HfTi2NbN4 (P2/m)

The starting structure is that of TiN (Fm-3m), with 1/4 of the Ti replaced by Nb and 1/4 of the Ti replaced by Hf in one ordered arrangement.

How was it computed?
The geometry is from PBE (VASP, 520 eV cutoff) under symmetry constraints. Values from the machine-learned potential PET-OMat-S follow a separate relaxation.

Computing times, on virtual CPUs of a shared server
Method | k-points | One run
PBE (VASP) | 7×12×7 | 5 min on 2 CPUs
r2SCAN (VASP) | 7×12×7 | 3.4 min on 8 CPUs
PET-OMat-S | n/a | under 1 s on 1 CPU
One run is the wall time to compute the 8-atom cell from scratch, at fixed geometry with those k-points, plus any analysis of its bands, orbitals and charges, which differs between methods.

The density of states is a broadened average over interpolated bands, and can be 20% or more from the value at the Fermi level itself. The k-mesh alone can make changes of about 3% in the density of states, so its trend here is hardly resolved.

Where are the atoms?
{"space_group": "P2/m (No. 10)", "abc_angstrom": [5.35, 3.087, 5.36], "angles": [90, 109.36, 90], "sites": [["N", "2m", 0.2479, 0, 0.7389], ["N", "2n", 0.2552, 0.5, 0.2625], ["Ti", "1g", 0.5, 0, 0.5], ["Ti", "1f", 0, 0.5, 0.5], ["Nb", "1a", 0, 0, 0], ["Hf", "1e", 0.5, 0.5, 0]]}

What does the calculation predict?
Formation energy (eV/atom): PBE gives −1.553, PET-OMat-S gives −1.574
Volume per atom (Å³): PBE gives 10.44, PET-OMat-S gives 10.50
Bulk modulus (GPa): PET-OMat-S gives 263
Density of states at E_F (states/eV per atom): PBE gives 0.44

It has no band gap in PBE, and the states at the Fermi level are mainly Ti d and Nb d.

What is known of its stability?
At 0 K, PET-OMat-S finds it unstable, with imaginary vibration in a supercell of 64 atoms (down to 135i cm⁻¹).